Relaxed structures: MoWO5

Hydrostatic pressure was applied to MoWO5. The atoms and the lattice relaxed at each pressure.

MoWO5 (I4mm), at 5 GPa, relaxed in PBE (VASP):
{"group": "I4mm", "cell": {"a": 5.25, "c": 8.794}, "sites": [["Mo", "2a", 0, 0, 0.2108], ["O", "2a", 0, 0, 0.0012], ["O", "8c", 0.2487, 0.2487, 0.7486], ["W", "2a", 0, 0, 0.7937]]}

MoWO5 (I4mm), at 10 GPa, relaxed in PBE (VASP):
{"group": "I4mm", "cell": {"a": 5.245, "c": 8.458}, "sites": [["Mo", "2a", 0, 0, 0.2166], ["O", "2a", 0, 0, 0.0018], ["O", "8c", 0.2488, 0.2488, 0.7483], ["W", "2a", 0, 0, 0.7885]]}

MoWO5 (I4mm), at 15 GPa, relaxed in PBE (VASP):
{"group": "I4mm", "cell": {"a": 5.261, "c": 7.95}, "sites": [["Mo", "2a", 0, 0, 0.228], ["O", "2a", 0, 0, 0.0023], ["O", "8c", 0.2493, 0.2493, 0.748], ["W", "2a", 0, 0, 0.7777]]}

MoWO5 (I4mm), at 20 GPa, relaxed in PBE (VASP):
{"group": "I4mm", "cell": {"a": 5.279, "c": 6.896}, "sites": [["Mo", "2a", 0, 0, 0.2618], ["O", "2a", 0, 0, 0.0007], ["O", "8c", 0.2496, 0.2496, 0.2495], ["W", "2a", 0, 0, 0.7396]]}
